Relaxed structures: GeSiO4

In GeSiO4, every Ge atom was replaced by Ti, Zr or Sn. Each began in the structure of GeSiO4, and the atoms and the lattice relaxed within its symmetry.

ZrSiO4 (Cmmm), unstable to distortion according to a learned potential, relaxed in PBE (VASP):
{"group": "Cmmm", "cell": {"a": 6.414, "b": 6.613, "c": 2.984}, "sites": [["O", "4g", 0.2225, 0.5, 0], ["O", "4j", 0, 0.1775, 0.5], ["Si", "2a", 0, 0, 0], ["Zr", "2c", 0, 0.5, 0.5]]}

ZrSiO4 (Cmmm), held on the lattice of GeSiO4, relaxed in PBE (VASP):
{"group": "Cmmm", "cell": {"a": 6.126, "b": 6.201, "c": 2.801}, "sites": [["O", "4g", 0.2273, 0.5, 0], ["O", "4j", 0, 0.1791, 0.5], ["Si", "2a", 0, 0, 0], ["Zr", "2c", 0, 0.5, 0.5]]}
